Relaxed structures: InGa2Al2As5

A uniaxial stress strained InGa2Al2As5 along [110]. Positive strain is tensile. Indices refer to the conventional cell of the ordered crystal (I-4m2). The atoms and the rest of the lattice relaxed, so that the only stress is the imposed one.

InGa2Al2As5 (I-4m2), relaxed in HSE06:
{"group": "I-4m2", "cell": {"a": 4.074, "c": 28.904}, "sites": [["Al", "4e", 0, 0, 0.2985], ["As", "2d", 0, 0.5, 0.75], ["As", "4f", 0, 0.5, 0.1532], ["As", "4f", 0, 0.5, 0.5562], ["Ga", "4e", 0, 0, 0.1044], ["In", "2b", 0, 0, 0.5]]}

InGa2Al2As5 (I-4m2), -3% uniaxial strain along [110], relaxed in HSE06:
{"group": "F222", "cell": {"a": 5.589, "b": 5.819, "c": 29.192}, "sites": [["Al", "8g", 0, 0, 0.2985], ["As", "4d", 0.25, 0.25, 0.75], ["As", "8h", 0.25, 0.25, 0.1531], ["As", "8h", 0.25, 0.25, 0.5562], ["Ga", "8g", 0, 0, 0.1043], ["In", "4b", 0, 0, 0.5]]}

InGa2Al2As5 (I-4m2), -3% uniaxial strain along [110], relaxed in PBEsol:
{"group": "F222", "cell": {"a": 5.578, "b": 5.81, "c": 29.058}, "sites": [["Al", "8g", 0, 0, 0.2986], ["As", "4d", 0.25, 0.25, 0.75], ["As", "8h", 0.25, 0.25, 0.1528], ["As", "8h", 0.25, 0.25, 0.5563], ["Ga", "8g", 0, 0, 0.1042], ["In", "4b", 0, 0, 0.5]]}

InGa2Al2As5 (I-4m2), -3% uniaxial strain along [110], relaxed in r2SCAN:
{"group": "F222", "cell": {"a": 5.583, "b": 5.814, "c": 29.131}, "sites": [["Al", "8g", 0, 0, 0.2986], ["As", "4d", 0.25, 0.25, 0.75], ["As", "8h", 0.25, 0.25, 0.1531], ["As", "8h", 0.25, 0.25, 0.5564], ["Ga", "8g", 0, 0, 0.1044], ["In", "4b", 0, 0, 0.5]]}

InGa2Al2As5 (I-4m2), -1.5% uniaxial strain along [110], relaxed in HSE06:
{"group": "F222", "cell": {"a": 5.675, "b": 5.79, "c": 29.045}, "sites": [["Al", "8g", 0, 0, 0.2985], ["As", "4d", 0.25, 0.25, 0.75], ["As", "8h", 0.25, 0.25, 0.1531], ["As", "8h", 0.25, 0.25, 0.5562], ["Ga", "8g", 0, 0, 0.1043], ["In", "4b", 0, 0, 0.5]]}

InGa2Al2As5 (I-4m2), -1.5% uniaxial strain along [110], relaxed in PBEsol:
{"group": "F222", "cell": {"a": 5.665, "b": 5.78, "c": 28.905}, "sites": [["Al", "8g", 0, 0, 0.2986], ["As", "4d", 0.25, 0.25, 0.75], ["As", "8h", 0.25, 0.25, 0.1529], ["As", "8h", 0.25, 0.25, 0.5563], ["Ga", "8g", 0, 0, 0.1042], ["In", "4b", 0, 0, 0.5]]}

InGa2Al2As5 (I-4m2), -1.5% uniaxial strain along [110], relaxed in r2SCAN:
{"group": "F222", "cell": {"a": 5.67, "b": 5.784, "c": 28.983}, "sites": [["Al", "8g", 0, 0, 0.2985], ["As", "4d", 0.25, 0.25, 0.75], ["As", "8h", 0.25, 0.25, 0.1531], ["As", "8h", 0.25, 0.25, 0.5564], ["Ga", "8g", 0, 0, 0.1044], ["In", "4b", 0, 0, 0.5]]}

InGa2Al2As5 (I-4m2), +1.5% uniaxial strain along [110], relaxed in HSE06:
{"group": "F222", "cell": {"a": 5.735, "b": 5.848, "c": 28.77}, "sites": [["Al", "8g", 0, 0, 0.2985], ["As", "4c", 0.25, 0.25, 0.25], ["As", "8h", 0.25, 0.25, 0.0562], ["As", "8h", 0.25, 0.25, 0.6532], ["Ga", "8g", 0, 0, 0.1044], ["In", "4b", 0, 0, 0.5]]}

InGa2Al2As5 (I-4m2), +1.5% uniaxial strain along [110], relaxed in PBEsol:
{"group": "F222", "cell": {"a": 5.724, "b": 5.837, "c": 28.616}, "sites": [["Al", "8g", 0, 0, 0.2986], ["As", "4c", 0.25, 0.25, 0.25], ["As", "8h", 0.25, 0.25, 0.0563], ["As", "8h", 0.25, 0.25, 0.653], ["Ga", "8g", 0, 0, 0.1043], ["In", "4b", 0, 0, 0.5]]}

InGa2Al2As5 (I-4m2), +1.5% uniaxial strain along [110], relaxed in r2SCAN:
{"group": "F222", "cell": {"a": 5.729, "b": 5.842, "c": 28.706}, "sites": [["Al", "8g", 0, 0, 0.2985], ["As", "4c", 0.25, 0.25, 0.25], ["As", "8h", 0.25, 0.25, 0.0564], ["As", "8h", 0.25, 0.25, 0.6532], ["Ga", "8g", 0, 0, 0.1045], ["In", "4b", 0, 0, 0.5]]}

InGa2Al2As5 (I-4m2), +3% uniaxial strain along [110], relaxed in HSE06:
{"group": "F222", "cell": {"a": 5.709, "b": 5.934, "c": 28.643}, "sites": [["Al", "8g", 0, 0, 0.2984], ["As", "4c", 0.25, 0.25, 0.25], ["As", "8h", 0.25, 0.25, 0.0562], ["As", "8h", 0.25, 0.25, 0.6533], ["Ga", "8g", 0, 0, 0.1044], ["In", "4b", 0, 0, 0.5]]}

InGa2Al2As5 (I-4m2), +3% uniaxial strain along [110], relaxed in PBEsol:
{"group": "F222", "cell": {"a": 5.698, "b": 5.923, "c": 28.481}, "sites": [["Al", "8g", 0, 0, 0.2985], ["As", "4c", 0.25, 0.25, 0.25], ["As", "8h", 0.25, 0.25, 0.0563], ["As", "8h", 0.25, 0.25, 0.6531], ["Ga", "8g", 0, 0, 0.1044], ["In", "4b", 0, 0, 0.5]]}

InGa2Al2As5 (I-4m2), +3% uniaxial strain along [110], relaxed in r2SCAN:
{"group": "F222", "cell": {"a": 5.704, "b": 5.929, "c": 28.577}, "sites": [["Al", "8g", 0, 0, 0.2985], ["As", "4c", 0.25, 0.25, 0.25], ["As", "8h", 0.25, 0.25, 0.0564], ["As", "8h", 0.25, 0.25, 0.6533], ["Ga", "8g", 0, 0, 0.1045], ["In", "4b", 0, 0, 0.5]]}

InGa2Al2As5 (I-4m2), +3% uniaxial strain along [110], other dimensions held, relaxed in HSE06:
{"group": "F222", "cell": {"a": 5.762, "b": 5.934, "c": 28.905}, "sites": [["Al", "8g", 0, 0, 0.2985], ["As", "4c", 0.25, 0.25, 0.25], ["As", "8h", 0.25, 0.25, 0.0561], ["As", "8h", 0.25, 0.25, 0.6532], ["Ga", "8g", 0, 0, 0.1044], ["In", "4b", 0, 0, 0.5]]}

InGa2Al2As5 (I-4m2), +3% uniaxial strain along [110], other dimensions held, relaxed in PBEsol:
{"group": "F222", "cell": {"a": 5.751, "b": 5.923, "c": 28.757}, "sites": [["Al", "8g", 0, 0, 0.2986], ["As", "4c", 0.25, 0.25, 0.25], ["As", "8h", 0.25, 0.25, 0.0562], ["As", "8h", 0.25, 0.25, 0.653], ["Ga", "8g", 0, 0, 0.1043], ["In", "4b", 0, 0, 0.5]]}

InGa2Al2As5 (I-4m2), +3% uniaxial strain along [110], other dimensions held, relaxed in r2SCAN:
{"group": "F222", "cell": {"a": 5.756, "b": 5.929, "c": 28.841}, "sites": [["Al", "8g", 0, 0, 0.2985], ["As", "4c", 0.25, 0.25, 0.25], ["As", "8h", 0.25, 0.25, 0.0564], ["As", "8h", 0.25, 0.25, 0.6532], ["Ga", "8g", 0, 0, 0.1044], ["In", "4b", 0, 0, 0.5]]}
